Tetragonal Ta3Mo2Co from first principles

Ta3Mo2Co was built from Ti3Mo2Co (P4/mmm) by replacing Ti by Ta.

How was it computed?
We optimised the atoms and lattice with plane-wave r2SCAN in our DFT code, keeping the symmetry. For comparison we relaxed it with the hybrid HSE06 (our DFT code) and PBEsol (our DFT code).

Computing times, on virtual CPUs of a shared AMD EPYC server
Method | k-points | One run
r2SCAN (our DFT code) | 13×13×5 | 41 s on 1 CPU
r2SCAN (VASP) | 13×13×5 | not given
PBEsol (our DFT code) | 13×13×5 | 25 s on 1 CPU
LAK (VASP) | 13×13×5 | not given
mBEEF (VASP) | 13×13×5 | not given
HSE06 (our DFT code) | 11×11×4 | 55 s on 6 CPUs
HSE12 (our DFT code) | 11×11×4 | 68 s on 6 CPUs
RPA@PBEsol (VASP) | n/a | not given
One run is the wall time to compute the 6-atom cell from scratch, at fixed geometry with those k-points, plus any analysis of its bands, orbitals and charges, which differs between methods. The RPA's time for a cell covers about twenty starts of its program, on the primitive cell and several k-meshes, which count as one run.

The properties listed below are for a state with no moment on Co. HSE06 tends to make a metal's bands too wide and its moments too large, so a GGA is often nearer to measurement. The density of states is a broadened average over interpolated bands, and can be 20% or more from the value at the Fermi level itself.

Where are the atoms?
The crystal is tetragonal (P4/mmm). Its primitive cell in fractional coordinates:
a, b, c = 3.185, 3.185, 9.364 Å; α, β, γ = 90°, 90°, 90°
Ta 0 0 0
Ta 0 0 0.3406
Ta 0 0 0.6594
Co 0.5 0.5 0.5
Mo 0.5 0.5 0.1749
Mo 0.5 0.5 0.8251

What does the calculation predict?
Formation energy (eV/atom): r2SCAN gives −0.122, HSE06 gives −0.071, PBEsol gives −0.157
Volume per atom (Å³): r2SCAN gives 15.83, HSE06 gives 15.76, PBEsol gives 15.55
Bulk modulus (GPa): HSE06 gives 239, PBEsol gives 242
Density of states at E_F (states/eV per atom): r2SCAN gives 0.77, HSE06 gives 0.56, PBEsol gives 0.85
Shear modulus (GPa): HSE06 gives 63, PBEsol gives 72
Debye temperature from elasticity (K): HSE06 gives 286, PBEsol gives 303

It has no band gap in r2SCAN, and the states at the Fermi level are mainly Mo d, Ta d and Co d. It has none in HSE06 or HSE12 either.

What is known of its stability?
At 0 K, r2SCAN finds no imaginary vibration at the zone centre. The RPA's numerical error is about 5 meV per atom in a crystal with a clear gap and 15 in one without (40 in a magnetic metal), or at times three times that, so it doesn't resolve smaller differences. Its formation energies count from magnetic elements whose own energies can be 0.1 to 0.2 eV per atom off. In RPA@PBEsol (VASP), at the r2SCAN geometry and so with some strain energy, this crystal's formation energy from the elements is −0.165 eV/atom.